PdAg3Zn4 (P4/mmm)

PdAg3Zn4 was derived from NiAu3Zn4 (P4/mmm) by replacing Ni by Pd, then replacing Au by Ag.

We optimised the atoms and lattice with plane-wave r2SCAN in our DFT code, keeping the symmetry. For comparison we relaxed it with the hybrid HSE06 (our DFT code), PBEsol (our DFT code) and the hybrid HISS (our DFT code).

Computing times, on virtual CPUs of a shared AMD EPYC server
Method | k-points | One run
r2SCAN (our DFT code) | 11×11×3 | 43 s on 1 CPU
PBEsol (our DFT code) | 11×11×3 | 26 s on 1 CPU
r2SCAN+D3(BJ)-ATM+SOC (our DFT code) | 11×11×3 | 74 s on 1 CPU
HSE06 (our DFT code) | 9×9×3 | 30 s on 6 CPUs
HISS (our DFT code) | 9×9×3 | 46 s on 6 CPUs
One run is the wall time to compute the 8-atom cell from scratch, at fixed geometry with those k-points, plus any analysis of its bands, orbitals and charges, which differs between methods.

HSE06 tends to make a metal's bands too wide and its moments too large, so a GGA is often nearer to measurement. HISS tends to make a metal's bands too wide and its moments too large, so a GGA is often nearer to measurement. HISS is a doubly range-separated hybrid on PBE, with exact exchange only at middle range. The density of states is a broadened average over interpolated bands, and can be 20% or more from the value at the Fermi level itself.

Property | r2SCAN | HSE06 | PBEsol | HISS
Formation energy (eV/atom) | −0.163 | −0.228 | −0.183 | n/a
Volume per atom (Å³) | 15.13 | 15.56 | 14.81 | 15.45
Density of states at E_F (states/eV per atom) | 0.27 | 0.25 | 0.28 | 0.23
Highest phonon at Γ (cm⁻¹) | 176 | 176 | 182 | 180

It has no band gap in r2SCAN. It has none in HSE06 or HISS either. Local-orbital WC in the program SIESTA has no result, as it relaxes the crystal to another structure. The machine-learned potential PET-OMAD-S has no result, as it relaxes the crystal to another structure.

At 0 K, r2SCAN finds no imaginary vibration at the zone centre, though PBEsol finds almost no stiffness against one strain.

The crystal is tetragonal (P4/mmm). Its primitive cell in JSON:
{"lattice_angstrom": [[3.1015, 0.0, 0.0], [0.0, 3.1015, 0.0], [0.0, 0.0, 12.5791]], "species": ["Pd", "Zn", "Zn", "Zn", "Zn", "Ag", "Ag", "Ag"], "fractional": [[0.0, 0.0, 0.0], [0.5, 0.5, 0.1142], [0.5, 0.5, 0.8858], [0.5, 0.5, 0.3718], [0.5, 0.5, 0.6282], [0.0, 0.0, 0.5], [0.0, 0.0, 0.2437], [0.0, 0.0, 0.7563]]}